Relaxed structures: YGa4

Films of YGa4 with (100) faces were cut to different thicknesses. Each has the bulk's composition, and bare surfaces. The in-plane lattice was held at the bulk's, and all atoms relaxed.

YGa4 (Imma), relaxed in PBEsol:
{"group": "Imma", "cell": {"a": 4.413, "b": 6.185, "c": 13.388}, "sites": [["Ga", "4a", 0, 0, 0], ["Ga", "4e", 0, 0.25, 0.3921], ["Ga", "8h", 0, 0.0379, 0.1986], ["Y", "4e", 0, 0.25, 0.6138]]}

The (100) surface of YGa4 (Imma), 4.4 Å film, relaxed in r2SCAN:
20
Lattice="13.4249 0 0 0 6.2754 0 0 0 15.2072" pbc="T T F"
Ga 9.467 0.324 6.374
Ga 9.467 2.813 6.374
Ga 3.958 3.462 6.374
Ga 3.958 5.951 6.374
Ga 6.712 0 6.615
Ga 6.712 3.138 6.615
Ga 11.924 1.569 6.71
Ga 1.501 4.707 6.71
Y 1.645 1.569 6.804
Y 11.78 4.707 6.804
Y 5.067 1.569 8.403
Y 8.358 4.707 8.403
Ga 8.213 1.569 8.497
Ga 5.212 4.707 8.497
Ga 0 0 8.592
Ga 0 3.138 8.592
Ga 10.67 0.324 8.833
Ga 10.67 2.813 8.833
Ga 2.755 3.462 8.833
Ga 2.755 5.951 8.833

The (100) surface of YGa4 (Imma), 4.4 Å film, relaxed in PBEsol:
20
Lattice="13.392 0 0 0 6.186 0 0 0 15.2072" pbc="T T F"
Ga 9.441 0.295 6.383
Ga 9.441 2.798 6.383
Ga 3.951 3.388 6.383
Ga 3.951 5.891 6.383
Ga 6.696 0 6.617
Ga 6.696 3.093 6.617
Ga 11.894 1.546 6.672
Ga 1.498 4.639 6.672
Y 1.615 1.546 6.793
Y 11.777 4.639 6.793
Y 5.081 1.546 8.414
Y 8.311 4.639 8.414
Ga 8.194 1.546 8.535
Ga 5.198 4.639 8.535
Ga 0 0 8.59
Ga 0 3.093 8.59
Ga 10.647 0.295 8.824
Ga 10.647 2.798 8.824
Ga 2.745 3.388 8.824
Ga 2.745 5.891 8.824

The (100) surface of YGa4 (Imma), 6.6 Å film, relaxed in r2SCAN:
30
Lattice="13.4249 0 0 0 6.2754 0 0 0 17.4145" pbc="T T F"
Ga 9.355 0.297 6.436
Ga 9.355 2.841 6.436
Ga 4.069 3.434 6.436
Ga 4.069 5.979 6.436
Ga 11.906 1.569 6.493
Ga 1.519 4.707 6.493
Ga 6.712 0 6.743
Y 1.546 1.569 6.671
Ga 6.712 3.138 6.743
Y 11.879 4.707 6.671
Ga 0 0 8.707
Ga 10.785 0.316 8.707
Y 4.981 1.569 8.707
Ga 8.08 1.569 8.707
Ga 10.785 2.822 8.707
Ga 0 3.138 8.707
Ga 2.64 3.453 8.707
Ga 5.345 4.707 8.707
Y 8.444 4.707 8.707
Ga 2.64 5.96 8.707
Ga 6.712 0 10.671
Y 1.546 1.569 10.743
Ga 6.712 3.138 10.671
Y 11.879 4.707 10.743
Ga 11.906 1.569 10.921
Ga 1.519 4.707 10.921
Ga 9.355 0.297 10.978
Ga 9.355 2.841 10.978
Ga 4.069 3.434 10.978
Ga 4.069 5.979 10.978

The (100) surface of YGa4 (Imma), 6.6 Å film, relaxed in PBEsol:
30
Lattice="13.392 0 0 0 6.186 0 0 0 17.4145" pbc="T T F"
Ga 9.344 0.263 6.431
Ga 9.344 2.83 6.431
Ga 4.048 3.355 6.431
Ga 4.048 5.923 6.431
Ga 11.895 1.546 6.513
Ga 1.497 4.639 6.513
Ga 6.696 0 6.748
Y 1.532 1.546 6.677
Ga 6.696 3.093 6.748
Y 11.86 4.639 6.677
Ga 0 0 8.707
Ga 10.746 0.292 8.707
Y 4.99 1.546 8.707
Ga 8.073 1.546 8.707
Ga 10.746 2.801 8.707
Ga 0 3.093 8.707
Ga 2.646 3.385 8.707
Ga 5.319 4.639 8.707
Y 8.402 4.639 8.707
Ga 2.646 5.894 8.707
Ga 6.696 0 10.667
Y 1.532 1.546 10.737
Ga 6.696 3.093 10.667
Y 11.86 4.639 10.737
Ga 11.895 1.546 10.901
Ga 1.497 4.639 10.901
Ga 9.344 0.263 10.984
Ga 9.344 2.83 10.984
Ga 4.048 3.355 10.984
Ga 4.048 5.923 10.984

The (100) surface of YGa4 (Imma), 8.8 Å film, relaxed in r2SCAN:
40
Lattice="13.4249 0 0 0 6.2754 0 0 0 19.6217" pbc="T T F"
Ga 4.206 0.119 6.225
Ga 4.206 3.019 6.225
Ga 9.219 3.257 6.225
Ga 9.219 6.157 6.225
Ga 11.773 1.569 6.502
Ga 1.652 4.707 6.502
Y 1.566 1.569 6.576
Y 11.859 4.707 6.576
Ga 6.712 0 6.727
Ga 6.712 3.138 6.727
Ga 0 0 8.621
Ga 10.585 0.274 8.574
Ga 10.585 2.864 8.574
Ga 0 3.138 8.621
Ga 2.84 3.412 8.574
Ga 2.84 6.002 8.574
Ga 8.125 1.569 8.731
Ga 5.299 4.707 8.731
Y 5.163 1.569 8.995
Y 8.262 4.707 8.995
Y 1.55 1.569 10.626
Y 11.875 4.707 10.626
Ga 12.012 1.569 10.891
Ga 1.413 4.707 10.891
Ga 6.712 0 11.001
Ga 9.553 0.274 11.048
Ga 9.553 2.864 11.048
Ga 6.712 3.138 11.001
Ga 3.872 3.412 11.048
Ga 3.872 6.002 11.048
Ga 0 0 12.894
Ga 0 3.138 12.894
Y 5.146 1.569 13.046
Y 8.278 4.707 13.046
Ga 8.365 1.569 13.12
Ga 5.06 4.707 13.12
Ga 2.506 0.119 13.396
Ga 2.506 3.019 13.396
Ga 10.919 3.257 13.396
Ga 10.919 6.157 13.396

The (100) surface of YGa4 (Imma), 8.8 Å film, relaxed in PBEsol:
40
Lattice="13.392 0 0 0 6.186 0 0 0 19.6217" pbc="T T F"
Ga 4.133 0.002 6.263
Ga 4.133 3.091 6.263
Ga 9.259 3.095 6.263
Ga 9.259 6.184 6.263
Ga 11.803 1.546 6.538
Ga 1.589 4.639 6.538
Y 1.534 1.546 6.606
Y 11.858 4.639 6.606
Ga 6.696 0 6.736
Ga 6.696 3.093 6.736
Ga 10.596 0.238 8.614
Ga 10.596 2.855 8.614
Ga 2.796 3.331 8.614
Ga 2.796 5.948 8.614
Ga 0 0 8.666
Ga 8.122 1.546 8.713
Ga 0 3.093 8.666
Ga 5.27 4.639 8.713
Y 5.156 1.546 8.937
Y 8.236 4.639 8.937
Y 1.54 1.546 10.685
Y 11.852 4.639 10.685
Ga 11.966 1.546 10.909
Ga 1.426 4.639 10.909
Ga 6.696 0 10.956
Ga 9.492 0.238 11.008
Ga 9.492 2.855 11.008
Ga 6.696 3.093 10.956
Ga 3.9 3.331 11.008
Ga 3.9 5.948 11.008
Ga 0 0 12.886
Ga 0 3.093 12.886
Y 5.162 1.546 13.016
Y 8.23 4.639 13.016
Ga 8.285 1.546 13.084
Ga 5.107 4.639 13.084
Ga 2.563 0.002 13.359
Ga 2.563 3.091 13.359
Ga 10.829 3.095 13.359
Ga 10.829 6.184 13.359
